Relaxed structures: BaPbSn2O6

Shear strain was applied to BaPbSn2O6 between [110] and [001]. The strain is the decrease of the right angle between them, in hundredths of a radian. Only the atoms relaxed in the strained cells.

BaPbSn2O6 (P4/mmm), +1.2% shear strain between [110] and [001], relaxed in PBEsol (GPAW):
{"group": "C2/m", "cell": {"a": 5.793, "b": 5.793, "c": 8.184, "beta": 90.69}, "sites": [["Ba", "2a", 0, 0, 0], ["O", "2b", 0, 0.5, 0], ["O", "2d", 0, 0.5, 0.5], ["O", "8j", 0.2489, 0.2495, 0.7474], ["Pb", "2c", 0, 0, 0.5], ["Sn", "4i", 0.0006, 0.5, 0.2525]]}

BaPbSn2O6 (P4/mmm), +2.4% shear strain between [110] and [001], relaxed in PBEsol (GPAW):
{"group": "C2/m", "cell": {"a": 5.794, "b": 5.793, "c": 8.184, "beta": 91.38}, "sites": [["Ba", "2a", 0, 0, 0], ["O", "2b", 0, 0.5, 0], ["O", "2d", 0, 0.5, 0.5], ["O", "8j", 0.2479, 0.249, 0.7474], ["Pb", "2c", 0, 0, 0.5], ["Sn", "4i", 0.0012, 0.5, 0.2525]]}

BaPbSn2O6 (P4/mmm), +3.6% shear strain between [110] and [001], relaxed in PBEsol (GPAW):
{"group": "C2/m", "cell": {"a": 5.794, "b": 5.793, "c": 8.185, "beta": 92.06}, "sites": [["Ba", "2a", 0, 0, 0], ["O", "2b", 0, 0.5, 0], ["O", "2d", 0, 0.5, 0.5], ["O", "8j", 0.2468, 0.2485, 0.7475], ["Pb", "2c", 0, 0, 0.5], ["Sn", "4i", 0.0018, 0.5, 0.2525]]}
